Relaxed structures: SnMgGe2N4

Biaxial strain was applied to SnMgGe2N4 in the (001) plane. Positive strain is tensile. Indices refer to the conventional cell of the ordered crystal (Cm). The atoms and the rest of the lattice relaxed, so that the only stress is the imposed one.

SnMgGe2N4 (Cm), -2.4% biaxial strain in the (001) plane, relaxed in PBEsol (VASP):
{"group": "Cm", "cell": {"a": 8.715, "b": 5.442, "c": 5.137, "beta": 122.11}, "sites": [["Ge", "2a", 0.1161, 0.5, 0.1177], ["Ge", "2a", 0.378, 0, 0.3784], ["Mg", "2a", 0.1519, 0, 0.6013], ["N", "2a", 0.1061, 0.5, 0.7507], ["N", "2a", 0.3829, 0, 0.0302], ["N", "4b", 0.248, 0.2549, 0.4056], ["Sn", "2a", 0.369, 0.5, 0.8105]]}

SnMgGe2N4 (Cm), -1.2% biaxial strain in the (001) plane, relaxed in PBEsol (VASP):
{"group": "Cm", "cell": {"a": 8.822, "b": 5.509, "c": 5.126, "beta": 122.66}, "sites": [["Ge", "2a", 0.1156, 0.5, 0.1189], ["Ge", "2a", 0.3773, 0, 0.3781], ["Mg", "2a", 0.1531, 0, 0.5953], ["N", "2a", 0.1049, 0.5, 0.7504], ["N", "2a", 0.3837, 0, 0.0305], ["N", "4b", 0.2493, 0.2552, 0.4062], ["Sn", "2a", 0.3669, 0.5, 0.8144]]}

SnMgGe2N4 (Cm), +1.2% biaxial strain in the (001) plane, relaxed in PBEsol (VASP):
{"group": "Cm", "cell": {"a": 9.037, "b": 5.642, "c": 5.113, "beta": 123.75}, "sites": [["Ge", "2a", 0.1149, 0.5, 0.1213], ["Ge", "2a", 0.3762, 0, 0.3773], ["Mg", "2a", 0.1561, 0, 0.5841], ["N", "2a", 0.1027, 0.5, 0.7502], ["N", "2a", 0.3854, 0, 0.0314], ["N", "4b", 0.2513, 0.2555, 0.4071], ["Sn", "2a", 0.3622, 0.5, 0.8215]]}

SnMgGe2N4 (Cm), +2.4% biaxial strain in the (001) plane, relaxed in PBEsol (VASP):
{"group": "Cm", "cell": {"a": 9.103, "b": 5.709, "c": 5.111, "beta": 123.88}, "sites": [["Ge", "2a", 0.1241, 0.5, 0.625], ["Ge", "2a", 0.3854, 0, 0.8932], ["Mg", "2a", 0.342, 0.5, 0.2636], ["N", "2a", 0.1136, 0.5, 0.2593], ["N", "2a", 0.3984, 0, 0.547], ["N", "4b", 0.2482, 0.2444, 0.9036], ["Sn", "2a", 0.1402, 0, 0.1047]]}

SnMgGe2N4 (Cm), +2.4% biaxial strain in the (001) plane, other dimensions held, relaxed in PBEsol (VASP):
{"group": "Cm", "cell": {"a": 9.144, "b": 5.709, "c": 5.155, "beta": 123.85}, "sites": [["Ge", "2a", 0.1146, 0.5, 0.1218], ["Ge", "2a", 0.3763, 0, 0.3776], ["Mg", "2a", 0.1614, 0, 0.5869], ["N", "2a", 0.1008, 0.5, 0.7503], ["N", "2a", 0.3874, 0, 0.0353], ["N", "4b", 0.2504, 0.2551, 0.4052], ["Sn", "2a", 0.3587, 0.5, 0.8178]]}
